Crystal record: SrCa5V4O14 (Amm2)

This crystal was modelled from Sr3V2O7 (I4/mmm) by replacing 83.3% of the Sr by Ca in an ordered pattern.

Method
The geometry is from r2SCAN (our DFT code, 500 eV cutoff) under symmetry constraints. Single-point runs followed with the hybrid HSE06 (our DFT code). Values from the machine-learned potential PET-OMAD-S follow a separate relaxation.

Computing times, on virtual CPUs of a shared AMD EPYC server
Method | k-points | One run
r2SCAN (our DFT code) | 6×6×6 | 97 s on 2 CPUs
r2SCAN (VASP) | 6×6×6 | not given
r2SCAN (our DFT code, second run) | 6×6×6 | 2.9 min on 1 CPU
HSE06 (our DFT code) | 6×6×6 | 12 min on 16 CPUs
PET-OMAD-S | n/a | under 1 s on 1 CPU
PBEsol+DMFT (w2dynamics) | 6×8×8 | not given
One run is the wall time to compute the 24-atom cell from scratch, at fixed geometry with those k-points, plus any analysis of its bands, orbitals and charges, which differs between methods. DMFT's k-points and times are for primitive cells, which can have fewer atoms, and one run covers its bands and all the iterations of its loop.

A machine-learned potential finds that this structure, once disturbed, distorts and gains at least 28 meV per atom. HSE06 tends to make a metal's bands too wide and its moments too large, so a GGA is often nearer to measurement. The density of states is a broadened average over interpolated bands, and can be 20% or more from the value at the Fermi level itself.

Structure
Orthorhombic, Amm2 (No. 38), with a = 5.308 Å, b = 5.308 Å, c = 19.599 Å
O 2a (0, 0, 0.4994), 2b (1/2, 0, 0), 2a (0, 0, 0.3026), 2b (1/2, 0, 0.8065), 2b (1/2, 0, 0.1975), 2a (0, 0, 0.6974), 8f (0.248, 0.248, 0.0953), 8f (0.250, 0.250, 0.4036)
V 2a (0, 0, 0.4029), 2b (1/2, 0, 0.9035), 2b (1/2, 0, 0.0963), 2a (0, 0, 0.5960)
Ca 2a (0, 0, 0.0007), 2b (1/2, 0, 0.4991), 2a (0, 0, 0.1858), 2b (1/2, 0, 0.3150), 2a (0, 0, 0.8150)
Sr 2b (1/2, 0, 0.6866)

Properties
Property | Method and value
Formation energy (eV/atom) | r2SCAN gives −3.017
Volume per atom (Å³) | r2SCAN gives 11.50, PET-OMAD-S gives 11.35
Density of states within 0.4 eV of E_F (states/eV per atom) | r2SCAN gives 0.29, HSE06 gives 0.22

It has no band gap in r2SCAN, and the states at the Fermi level are mainly V d. It has none in HSE06 either. Dynamical mean-field theory (PBEsol+DMFT in w2dynamics; U = 5.8 eV and J = 0.64 eV on V d; a static U of 8 eV on O p) describes the paramagnet at 600 K. Such results depend on U and J, and some true Mott insulators stay metals. The paramagnet is a Fermi liquid. It has a mass enhancement of 1.6 and no large unscreened d moment.

Stability
At 0 K, PET-OMAD-S finds it unstable, with imaginary vibration at the zone centre (down to 108i cm⁻¹).